Relaxed structures: NbCr6Mo

Shear strain was applied to NbCr6Mo between [100] and [001]. The strain is the decrease of the right angle between them, in hundredths of a radian. Indices refer to the conventional cell of the ordered crystal (P4/mmm). On the cubic axes of the simpler crystal in which Nb and Mo aren't told apart, [001] is of the type <100> and [100] is of the type <110>. Only the atoms relaxed in the strained cells.

NbCr6Mo (P4/mmm), relaxed in r2SCAN (VASP):
{"group": "P4/mmm", "cell": {"a": 4.148, "c": 5.876}, "sites": [["Cr", "1b", 0, 0, 0.5], ["Cr", "1c", 0.5, 0.5, 0], ["Cr", "4i", 0, 0.5, 0.2538], ["Mo", "1d", 0.5, 0.5, 0.5], ["Nb", "1a", 0, 0, 0]]}

NbCr6Mo (P4/mmm), +1.12% shear strain between [100] and [001], relaxed in r2SCAN (VASP):
{"group": "P2/m", "cell": {"a": 4.149, "b": 4.149, "c": 5.876, "beta": 90.64}, "sites": [["Cr", "1c", 0, 0, 0.5], ["Cr", "1e", 0.5, 0.5, 0], ["Cr", "2m", 0.4992, 0, 0.7462], ["Cr", "2n", 0.0011, 0.5, 0.7462], ["Mo", "1h", 0.5, 0.5, 0.5], ["Nb", "1a", 0, 0, 0]]}

NbCr6Mo (P4/mmm), +1.12% shear strain between [100] and [001], relaxed in PBEsol (VASP):
{"group": "P2/m", "cell": {"a": 4.129, "b": 4.129, "c": 5.848, "beta": 90.64}, "sites": [["Cr", "1c", 0, 0, 0.5], ["Cr", "1e", 0.5, 0.5, 0], ["Cr", "2m", 0.4993, 0, 0.7466], ["Cr", "2n", 0.0009, 0.5, 0.7466], ["Mo", "1h", 0.5, 0.5, 0.5], ["Nb", "1a", 0, 0, 0]]}

NbCr6Mo (P4/mmm), +2.25% shear strain between [100] and [001], relaxed in r2SCAN (VASP):
{"group": "P2/m", "cell": {"a": 4.149, "b": 4.149, "c": 5.876, "beta": 91.29}, "sites": [["Cr", "1c", 0, 0, 0.5], ["Cr", "1e", 0.5, 0.5, 0], ["Cr", "2m", 0.4983, 0, 0.7462], ["Cr", "2n", 0.0021, 0.5, 0.7463], ["Mo", "1h", 0.5, 0.5, 0.5], ["Nb", "1a", 0, 0, 0]]}

NbCr6Mo (P4/mmm), +2.25% shear strain between [100] and [001], relaxed in PBEsol (VASP):
{"group": "P2/m", "cell": {"a": 4.129, "b": 4.129, "c": 5.848, "beta": 91.29}, "sites": [["Cr", "1c", 0, 0, 0.5], ["Cr", "1e", 0.5, 0.5, 0], ["Cr", "2m", 0.4986, 0, 0.7466], ["Cr", "2n", 0.0019, 0.5, 0.7467], ["Mo", "1h", 0.5, 0.5, 0.5], ["Nb", "1a", 0, 0, 0]]}

NbCr6Mo (P4/mmm), +3.38% shear strain between [100] and [001], relaxed in r2SCAN (VASP):
{"group": "P2/m", "cell": {"a": 4.149, "b": 4.149, "c": 5.876, "beta": 91.94}, "sites": [["Cr", "1c", 0, 0, 0.5], ["Cr", "1e", 0.5, 0.5, 0], ["Cr", "2m", 0.4975, 0, 0.7461], ["Cr", "2n", 0.0032, 0.5, 0.7463], ["Mo", "1h", 0.5, 0.5, 0.5], ["Nb", "1a", 0, 0, 0]]}

NbCr6Mo (P4/mmm), +3.38% shear strain between [100] and [001], relaxed in PBEsol (VASP):
{"group": "P2/m", "cell": {"a": 4.129, "b": 4.129, "c": 5.848, "beta": 91.94}, "sites": [["Cr", "1c", 0, 0, 0.5], ["Cr", "1e", 0.5, 0.5, 0], ["Cr", "2m", 0.498, 0, 0.7465], ["Cr", "2n", 0.0028, 0.5, 0.7467], ["Mo", "1h", 0.5, 0.5, 0.5], ["Nb", "1a", 0, 0, 0]]}
